Relaxed structures: TaNbN

In TaNbN, every Ta atom was replaced by V or Mo. Each began in the structure of TaNbN, and the atoms and the lattice relaxed within its symmetry.

MoNbN (P3m1), held on the lattice of TaNbN, relaxed in PBEsol:
{"group": "P3m1", "cell": {"a": 3.1, "c": 4.802}, "sites": [["Mo", "1c", "2/3", "1/3", 0.2419], ["N", "1a", 0, 0, 0.0066], ["Nb", "1b", "1/3", "2/3", 0.7515]]}
